Monoclinic CrWP8 from first principles

CrWP8 was built from CrP4 (C2/c) by replacing 50% of the Cr by Ti in an ordered pattern, then replacing Ti by W.

How was it computed?
Our DFT code relaxed the cell in r2SCAN, with our DFT code's soft PAW datasets, plane waves to 500 eV, Gaussian smearing of 0.1 eV. That geometry also served for the hybrid HSE06 (our DFT code). A copy was also relaxed with PBEsol (our DFT code).

Computing times, on virtual CPUs of a shared AMD EPYC server
Method | k-points | One run
r2SCAN (our DFT code) | 7×7×6 | 1.7 min on 1 CPU
r2SCAN (GPAW) | 7×7×6 | not given
PBEsol (our DFT code) | 7×7×6 | 71 s on 1 CPU
MS-PBEl (VASP) | 7×7×6 | not given
LAK (VASP) | 7×7×6 | not given
HSE06 (our DFT code) | 7×7×6 | 93 s on 6 CPUs
PBEsol+DMFT (w2dynamics) | 8×6×8 | not given
One run is the wall time to compute the 10-atom cell from scratch, at fixed geometry with those k-points, plus any analysis of its bands, orbitals and charges, which differs between methods. DMFT's k-points and times are for primitive cells, which can have fewer atoms, and one run covers its bands and all the iterations of its loop.

The properties listed below are for a state with no moment on Cr. The formation energy's elemental references include orthorhombic P. HSE06 tends to make a metal's bands too wide and its moments too large, so a GGA is often nearer to measurement. The density of states is a broadened average over interpolated bands, and can be 20% or more from the value at the Fermi level itself.

Where are the atoms?
data_CrWP8
_symmetry_space_group_name_H-M 'C2'
_symmetry_Int_Tables_number 5
_cell_length_a 5.262
_cell_length_b 10.95
_cell_length_c 5.814
_cell_angle_alpha 90
_cell_angle_beta 110.87
_cell_angle_gamma 90
loop_
_atom_site_label
_atom_site_fract_x
_atom_site_fract_y
_atom_site_fract_z
P1 0.2264 0.2808 0.0597
P2 0.2774 0.2235 0.438
P3 0.2233 0.4069 0.5758
P4 0.2255 0.5897 0.0637
W1 0 0.0596 0.5
Cr1 0 0.9387 0

What does the calculation predict?
Property | r2SCAN | HSE06 | PBEsol
Formation energy (eV/atom) | −0.275 | n/a | −0.337
Volume per atom (Å³) | 15.65 | n/a | 15.28
Density of states at E_F (states/eV per atom) | 0.12 | 0.03 | 0.16

It has no band gap in r2SCAN, and the states at the Fermi level are mainly W d and Cr d. It has none in HSE06 either. Dynamical mean-field theory (PBEsol+DMFT in w2dynamics; U = 4.5 eV and J = 0.7 eV on Cr d; a static U of 2 eV on P p) describes the paramagnet at 600 K. Such results depend on U and J, and some true Mott insulators stay metals. The paramagnet is a Fermi liquid. It has a mass enhancement of 1.1 and no large unscreened d moment.

What is known of its stability?
At 0 K, the machine-learned potential PET-OMat-S finds no imaginary vibration in a supercell of 80 atoms.